Ta3GeO8 (I-42m)

Ta3GeO8 was built from Zr3GeO8 (I-42m) by replacing Zr by Ta.

How was it computed?
We optimised the atoms and lattice with plane-wave PBEsol in our DFT code, keeping the symmetry. For comparison we relaxed it with the machine-learned potential MACE-MPA-0.

Computing times, on virtual CPUs of a shared Intel Xeon (Granite Rapids) server
Method | k-points | One run
PBEsol (our DFT code) | 9×9×9 | 2.3 min on 1 CPU
r2SCAN (VASP) | 9×9×9 | not given
MACE-MPA-0 | n/a | under 1 s on 1 CPU
One run is the wall time to compute the 12-atom cell from scratch, at fixed geometry with those k-points, plus any analysis of its bands, orbitals and charges, which differs between methods.

A machine-learned potential finds that this structure, once disturbed, distorts and gains at least 41 meV per atom. The density of states is a broadened average over interpolated bands, and can be 20% or more from the value at the Fermi level itself. The orbitals' densities at the program's own Fermi level add up to more than the PBEsol density of states. Two such values in three are over 10% too low, and some by half.

What does the calculation predict?
Formation energy (eV/atom): PBEsol gives −2.361, MACE-MPA-0 gives −2.515
Volume per atom (Å³): PBEsol gives 10.97, MACE-MPA-0 gives 11.63
Density of states within 0.4 eV of E_F (states/eV per atom): PBEsol gives 0.33
Highest phonon at Γ (cm⁻¹): PBEsol gives 743, MACE-MPA-0 gives 729

It has no band gap in PBEsol, and the states at the Fermi level are mainly Ta d.

What is known of its stability?
At 0 K, PBEsol finds it unstable, with imaginary vibration at the zone centre (down to 112i cm⁻¹).

Where are the atoms?
data_Ta3GeO8
_symmetry_space_group_name_H-M 'I-42m'
_symmetry_Int_Tables_number 121
_cell_length_a 5.002
_cell_length_b 5.002
_cell_length_c 10.522
_cell_angle_alpha 90
_cell_angle_beta 90
_cell_angle_gamma 90
loop_
_atom_site_label
_atom_site_fract_x
_atom_site_fract_y
_atom_site_fract_z
O1 0.2664 0.2664 0.3351
O2 0.2773 0.2773 0.1008
Ge1 0 0 0
Ta1 0 0 0.5
Ta2 0 0.5 0.25